Cubic LiPd4In from first principles

LiPd4In was derived from MgCu4In (F-43m) by replacing Mg by Li, then replacing Cu by Pd.

r2SCAN: meta-GGA DFT (VASP), gave the structure
PBEsol: plane-wave DFT (VASP), relaxed for itself
PET-MAD-S 1.6: machine-learned potential, relaxed for itself

Computing times, on virtual CPUs of a shared Intel Xeon server
Method | k-points | One run
r2SCAN (VASP) | 9×9×9 | not given
r2SCAN (GPAW) | 9×9×9 | 11 min on 8 CPUs
PBEsol (VASP) | 9×9×9 | not given
TM (VASP) | 9×9×9 | not given
PET-MAD-S 1.6 | n/a | under 1 s on 1 CPU
One run is the wall time to compute the 6-atom cell from scratch, at fixed geometry with those k-points, plus any analysis of its bands, orbitals and charges, which differs between methods.

A machine-learned potential finds that this structure, once disturbed, distorts and gains at least 129 meV per atom. The density of states is a broadened average over interpolated bands, and can be 20% or more from the value at the Fermi level itself.

The crystal is cubic, F-43m (No. 216), with a = 7.407 Å. Its sites are Li 4a (0, 0, 0); Pd 16e (0.125, 0.125, 0.625); In 4c (1/4, 1/4, 1/4).

Property | Method and value
Formation energy (eV/atom) | r2SCAN gives −0.296, PBEsol gives −0.260, PET-MAD-S 1.6 gives −0.308
Volume per atom (Å³) | r2SCAN gives 16.93, PBEsol gives 16.53, PET-MAD-S 1.6 gives 16.90
Bulk modulus (GPa) | PET-MAD-S 1.6 gives 115
Density of states within 0.4 eV of E_F (states/eV per atom) | r2SCAN gives 0.58, PBEsol gives 0.61

It has no band gap in r2SCAN, and the states at the Fermi level are mainly Pd d.

At 0 K, PET-MAD-S 1.6 finds it unstable, with imaginary vibration at the zone centre (down to 58i cm⁻¹).